Crystal record: Pb3GeO5 (I4/mcm)

Pb3GeO5 was modelled from Ba3TiO5 (I4/mcm) by replacing Ba by Pb, then replacing Ti by Ge.

Quantum ESPRESSO relaxed the cell in PBEsol, with GBRV 1.5 ultrasoft PBEsol pseudopotentials, cutoffs of 40 Ry for the orbitals and 320 Ry for the density, and Gaussian smearing of 0.1 eV. A copy was also relaxed with the machine-learned potential SevenNet-l3i5.

Computing times, on virtual CPUs of a shared server
Method | k-points | One run
PBEsol (Quantum ESPRESSO) | 6×6×6 | 4.2 min on 8 CPUs
SevenNet-l3i5 | n/a | 1 s on 1 CPU
One run is the wall time to compute the 18-atom cell from scratch, at fixed geometry with those k-points, plus any analysis of its bands, orbitals and charges, which differs between methods.

A machine-learned potential finds that this structure, once disturbed, distorts and gains at least 91 meV per atom. Spin-orbit coupling is left out of the properties listed below, though the crystal holds Pb.

The crystal is tetragonal (I4/mcm). Its primitive cell in extended XYZ format, in Å:
18
Lattice="-3.4493 3.4493 5.7056 3.4493 -3.4493 5.7056 3.4493 3.4493 -5.7056" pbc="T T T"
O 1.011 4.46 1.813
O 2.439 -1.011 3.893
O -1.011 2.439 1.813
O 2.439 1.011 1.813
O -1.011 4.46 3.893
O 4.46 1.011 3.893
O 1.011 2.439 3.893
O 4.46 -1.011 1.813
O 0 0 0
O 0 0 5.706
Ge 0 3.449 2.853
Ge 3.449 0 2.853
Pb 0 0 2.853
Pb 0 0 8.558
Pb 4.788 1.339 0
Pb -1.339 2.111 5.706
Pb 2.111 1.339 5.706
Pb 1.339 2.111 0

Property | Method and value
Band gap (eV) | PBEsol gives 1.63
Formation energy (eV/atom) | PBEsol gives −1.283
Volume per atom (Å³) | PBEsol gives 15.08, SevenNet-l3i5 gives 15.94

In PBEsol the gap is indirect; the valence edge is mainly O p and Pb s.

At 0 K, SevenNet-l3i5 finds it unstable, with imaginary vibration at the zone centre (down to 148i cm⁻¹).